Computed properties of Ba2CaTi3O9 (Cmm2)

Ba2CaTi3O9 was modelled from Ba2SrTi3O9 (Cmm2; itself made from BaTiO3 by substitution) by replacing Sr by Ca.

Method
PBEsol: plane-wave DFT (VASP), gave the structure
PBE+U: local-orbital DFT (SIESTA; U = 3 eV on Ti 3d), relaxed for itself
MACE-MPA-0: machine-learned potential, relaxed for itself

Computing times, on virtual CPUs of a shared server
Method | k-points | One run
PBEsol (VASP) | 5×5×7 | not given
PBE+U (SIESTA) | 5×5×7 | 3.3 min on 8 CPUs
r2SCAN (Quantum ESPRESSO) | 5×5×7 | not given
MACE-MPA-0 | n/a | under 1 s on 1 CPU
One run is the wall time to compute the 15-atom cell from scratch, at fixed geometry with those k-points, plus any analysis of its bands, orbitals and charges, which differs between methods.

Structure
The crystal is orthorhombic (Cmm2). Its primitive cell in extended XYZ format, in Å:
15
Lattice="0 2.7776 -8.2982 0 2.7776 8.2982 4.0485 0 0" pbc="T T T"
O 3.865 4.146 -1.348
O 3.865 1.409 -1.348
O 1.831 0 0
O 3.792 1.389 -4.149
O 3.792 1.389 4.149
O 1.822 2.778 -2.664
O 3.865 1.409 1.348
O 3.865 4.146 1.348
O 1.822 2.778 2.664
Ti 3.648 0 0
Ti 3.653 2.778 -2.722
Ti 3.653 2.778 2.722
Ca 1.323 2.778 0
Ba 1.706 2.778 5.529
Ba 1.706 2.778 -5.529

Ca has 8 O at 2.44 to 2.82 Å; Ti has 6 O at 1.82 to 2.23 Å.

Properties
Property | PBEsol | PBE+U | MACE-MPA-0
Band gap (eV) | 1.87 | 2.11 | n/a
Formation energy (eV/atom) | −3.215 | n/a | −3.229
Volume per atom (Å³) | 12.44 | 12.91 | 13.12
Bulk modulus (GPa) | n/a | n/a | 80
Harmonic-mean electron mass (m_e) | 0.600 | n/a | n/a

In PBEsol the gap is indirect; the valence edge is mainly O p; the conduction edge is mainly Ti d.

Stability
At 0 K, MACE-MPA-0 finds it unstable, with imaginary vibration in a supercell of 30 atoms (down to 46i cm⁻¹).